Relaxed structures: KNa2VO4

Hydrostatic pressure was applied to KNa2VO4. The atoms and the lattice relaxed at each pressure.

KNa2VO4 (I-42m), relaxed in LDA+U (our DFT code):
{"group": "I-42m", "cell": {"a": 5.646, "c": 7.033}, "sites": [["K", "2a", 0, 0, 0], ["Na", "4d", 0, 0.5, 0.25], ["O", "8i", 0.1766, 0.1766, 0.3625], ["V", "2b", 0, 0, 0.5]]}

KNa2VO4 (I-42m), relaxed in vdW-DF3-opt2 (Quantum ESPRESSO):
{"group": "I-42m", "cell": {"a": 5.757, "c": 7.259}, "sites": [["K", "2a", 0, 0, 0], ["Na", "4d", 0, 0.5, 0.25], ["O", "8i", 0.1752, 0.1752, 0.3656], ["V", "2b", 0, 0, 0.5]]}

KNa2VO4 (I-42m), relaxed in r2SCAN+D3(BJ) (our DFT code):
{"group": "I-42m", "cell": {"a": 5.718, "c": 7.133}, "sites": [["K", "2a", 0, 0, 0], ["Na", "4d", 0, 0.5, 0.25], ["O", "8i", 0.1749, 0.1749, 0.3639], ["V", "2b", 0, 0, 0.5]]}

KNa2VO4 (I-42m), at 2.5 GPa, relaxed in HSE06 (our DFT code):
{"group": "I-42m", "cell": {"a": 5.685, "c": 7.135}, "sites": [["K", "2a", 0, 0, 0], ["Na", "4d", 0, 0.5, 0.25], ["O", "8i", 0.1745, 0.1745, 0.3653], ["V", "2b", 0, 0, 0.5]]}

KNa2VO4 (I-42m), at 2.5 GPa, relaxed in PBEsol (VASP):
{"group": "I-42m", "cell": {"a": 5.696, "c": 7.007}, "sites": [["K", "2a", 0, 0, 0], ["Na", "4d", 0, 0.5, 0.25], ["O", "8i", 0.1761, 0.1761, 0.362], ["V", "2b", 0, 0, 0.5]]}

KNa2VO4 (I-42m), at 2.5 GPa, relaxed in LDA+U (our DFT code):
{"group": "I-42m", "cell": {"a": 5.604, "c": 6.826}, "sites": [["K", "2a", 0, 0, 0], ["Na", "4d", 0, 0.5, 0.25], ["O", "8i", 0.1778, 0.1778, 0.3593], ["V", "2b", 0, 0, 0.5]]}

KNa2VO4 (I-42m), at 2.5 GPa, relaxed in vdW-DF3-opt2 (Quantum ESPRESSO):
{"group": "I-42m", "cell": {"a": 5.712, "c": 7.002}, "sites": [["K", "2a", 0, 0, 0], ["Na", "4d", 0, 0.5, 0.25], ["O", "8i", 0.1764, 0.1764, 0.3617], ["V", "2b", 0, 0, 0.5]]}

KNa2VO4 (I-42m), at 2.5 GPa, relaxed in r2SCAN+D3(BJ) (our DFT code):
{"group": "I-42m", "cell": {"a": 5.669, "c": 6.923}, "sites": [["K", "2a", 0, 0, 0], ["Na", "4d", 0, 0.5, 0.25], ["O", "8i", 0.1763, 0.1763, 0.3608], ["V", "2b", 0, 0, 0.5]]}

KNa2VO4 (I-42m), at 5 GPa, relaxed in HSE06 (our DFT code):
{"group": "I-42m", "cell": {"a": 5.643, "c": 6.936}, "sites": [["K", "2a", 0, 0, 0], ["Na", "4d", 0, 0.5, 0.25], ["O", "8i", 0.1758, 0.1758, 0.3624], ["V", "2b", 0, 0, 0.5]]}

KNa2VO4 (I-42m), at 5 GPa, relaxed in PBEsol (VASP):
{"group": "I-42m", "cell": {"a": 5.652, "c": 6.821}, "sites": [["K", "2a", 0, 0, 0], ["Na", "4d", 0, 0.5, 0.25], ["O", "8i", 0.1775, 0.1775, 0.3593], ["V", "2b", 0, 0, 0.5]]}

KNa2VO4 (I-42m), at 5 GPa, relaxed in r2SCAN (our DFT code):
{"group": "I-42m", "cell": {"a": 5.647, "c": 6.84}, "sites": [["K", "2a", 0, 0, 0], ["Na", "4d", 0, 0.5, 0.25], ["O", "8i", 0.177, 0.177, 0.3597], ["V", "2b", 0, 0, 0.5]]}

KNa2VO4 (I-42m), at 5 GPa, relaxed in LDA+U (our DFT code):
{"group": "I-42m", "cell": {"a": 5.564, "c": 6.674}, "sites": [["K", "2a", 0, 0, 0], ["Na", "4d", 0, 0.5, 0.25], ["O", "8i", 0.1791, 0.1791, 0.3571], ["V", "2b", 0, 0, 0.5]]}

KNa2VO4 (I-42m), at 5 GPa, relaxed in vdW-DF3-opt2 (Quantum ESPRESSO):
{"group": "I-42m", "cell": {"a": 5.667, "c": 6.826}, "sites": [["K", "2a", 0, 0, 0], ["Na", "4d", 0, 0.5, 0.25], ["O", "8i", 0.1778, 0.1778, 0.3592], ["V", "2b", 0, 0, 0.5]]}

KNa2VO4 (I-42m), at 5 GPa, relaxed in r2SCAN+D3(BJ) (our DFT code):
{"group": "I-42m", "cell": {"a": 5.625, "c": 6.77}, "sites": [["K", "2a", 0, 0, 0], ["Na", "4d", 0, 0.5, 0.25], ["O", "8i", 0.1777, 0.1777, 0.3587], ["V", "2b", 0, 0, 0.5]]}

KNa2VO4 (I-42m), at 7.5 GPa, relaxed in HSE06 (our DFT code):
{"group": "I-42m", "cell": {"a": 5.604, "c": 6.784}, "sites": [["K", "2a", 0, 0, 0], ["Na", "4d", 0, 0.5, 0.25], ["O", "8i", 0.177, 0.177, 0.3602], ["V", "2b", 0, 0, 0.5]]}

KNa2VO4 (I-42m), at 7.5 GPa, relaxed in PBEsol (VASP):
{"group": "I-42m", "cell": {"a": 5.612, "c": 6.679}, "sites": [["K", "2a", 0, 0, 0], ["Na", "4d", 0, 0.5, 0.25], ["O", "8i", 0.1788, 0.1788, 0.3573], ["V", "2b", 0, 0, 0.5]]}

KNa2VO4 (I-42m), at 7.5 GPa, relaxed in r2SCAN (our DFT code):
{"group": "I-42m", "cell": {"a": 5.606, "c": 6.708}, "sites": [["K", "2a", 0, 0, 0], ["Na", "4d", 0, 0.5, 0.25], ["O", "8i", 0.1784, 0.1784, 0.358], ["V", "2b", 0, 0, 0.5]]}

KNa2VO4 (I-42m), at 7.5 GPa, relaxed in LDA+U (our DFT code):
{"group": "I-42m", "cell": {"a": 5.527, "c": 6.556}, "sites": [["K", "2a", 0, 0, 0], ["Na", "4d", 0, 0.5, 0.25], ["O", "8i", 0.1804, 0.1804, 0.3556], ["V", "2b", 0, 0, 0.5]]}

KNa2VO4 (I-42m), at 7.5 GPa, relaxed in vdW-DF3-opt2 (Quantum ESPRESSO):
{"group": "I-42m", "cell": {"a": 5.627, "c": 6.688}, "sites": [["K", "2a", 0, 0, 0], ["Na", "4d", 0, 0.5, 0.25], ["O", "8i", 0.1792, 0.1792, 0.3575], ["V", "2b", 0, 0, 0.5]]}

KNa2VO4 (I-42m), at 7.5 GPa, relaxed in r2SCAN+D3(BJ) (our DFT code):
{"group": "I-42m", "cell": {"a": 5.585, "c": 6.646}, "sites": [["K", "2a", 0, 0, 0], ["Na", "4d", 0, 0.5, 0.25], ["O", "8i", 0.1791, 0.1791, 0.3572], ["V", "2b", 0, 0, 0.5]]}
